Hexagonal HfTi2Te3 from first principles

This crystal was modelled from ZrTe (P-6m2) by replacing Zr by Ti, then replacing 33.3% of the Ti by Hf in an ordered pattern.

Our DFT code relaxed the cell in r2SCAN, with our DFT code's soft PAW datasets, plane waves to 500 eV, Gaussian smearing of 0.1 eV. A copy was also relaxed with the hybrid HSE06 (our DFT code), PBEsol (our DFT code) and the machine-learned potential PET-OMat-S.

Computing times, on virtual CPUs of a shared AMD EPYC server
Method | k-points | One run
r2SCAN (our DFT code) | 6×6×4 | 2.5 min on 1 CPU
PBEsol (our DFT code) | 6×6×4 | 78 s on 1 CPU
r2SCAN-L (VASP) | 6×6×4 | not given
r2SCAN+rVV10+SOC (our DFT code) | 6×6×4 | 3.1 min on 4 CPUs
HSE06 (our DFT code) | 6×6×4 | 2.9 min on 8 CPUs
PET-OMat-S | n/a | under 1 s on 1 CPU
One run is the wall time to compute the 12-atom cell from scratch, at fixed geometry with those k-points, plus any analysis of its bands, orbitals and charges, which differs between methods.

Property | Method and value
Formation energy (eV/atom) | r2SCAN gives −0.723, HSE06 gives −0.750, PBEsol gives −0.715, PET-OMat-S gives −0.633
Volume per atom (Å³) | r2SCAN gives 22.13, HSE06 gives 21.66, PBEsol gives 21.30, PET-OMat-S gives 22.27
Bulk modulus (GPa) | PET-OMat-S gives 92

It has no band gap in r2SCAN. It has none in HSE06 either.

At 0 K, PET-OMat-S finds no imaginary vibration in a supercell of 48 atoms. Its r2SCAN energy of mixing from TiTe and HfTe in the P-6m2 structure is +12 meV/atom.

The crystal is hexagonal (P-62c). Its primitive cell in POSCAR format:
HfTi2Te3
1.0
0 6.4332 0
-5.5713 3.2166 0
0 0 7.4086
Hf Ti Te
2 4 6
Direct
0 0 0
0.3333 0.3333 0.5
0 0 0.5
0.3333 0.3333 0
0.6667 0.6667 0
0.6667 0.6667 0.5
0.3384 0.995 0.25
0.3384 0.995 0.75
0.6667 0.3384 0.25
0.6667 0.3384 0.75
0.995 0.6667 0.25
0.995 0.6667 0.75

Hf has 6 Te at 2.85 Å; Ti has 6 Te at 2.81 to 2.85 Å.